Crystal record: Nb8CN5 (C222)

This crystal was built from Mo4N3 (I4/mmm; itself made from Nb4N3 by substitution) by replacing Mo by Nb, then replacing 16.7% of the N by C in an ordered pattern.

Method
The geometry is from LDA (VASP, 520 eV cutoff) under symmetry constraints. Values from the machine-learned potential PET-OMAD-S follow a separate relaxation.

Computing times, on virtual CPUs of a shared server
Method | k-points | One run
LDA (VASP) | 7×7×6 | 6.6 min on 2 CPUs
PET-OMAD-S | n/a | under 1 s on 1 CPU
One run is the wall time to compute the 14-atom cell from scratch, at fixed geometry with those k-points, plus any analysis of its bands, orbitals and charges, which differs between methods.

The density of states is a broadened average over interpolated bands, and can be 20% or more from the value at the Fermi level itself. The formation energy's elemental references include diamond-cubic C.

Structure
Orthorhombic, C222 (No. 21), with a = 6.159 Å, b = 8.591 Å, c = 6.144 Å
C 2b (0, 1/2, 0)
N 2d (0, 0, 1/2), 2a (0, 0, 0), 2c (0, 1/2, 1/2), 4k (1/4, 1/4, 0.750)
Nb 4g (0, 0.249, 0), 4h (0, 0.248, 1/2), 8l (0.245, 0.501, 0.247)

Stability
At 0 K, PET-OMAD-S finds no imaginary vibration in a supercell of 56 atoms.

Properties
Property | LDA | PET-OMAD-S
Formation energy (eV/atom) | −1.257 | −1.100
Volume per atom (Å³) | 11.61 | 11.79
Bulk modulus (GPa) | n/a | 265
Density of states within 0.4 eV of E_F (states/eV per atom) | 0.42 | n/a

It has no band gap in LDA, and the states at the Fermi level are mainly Nb d.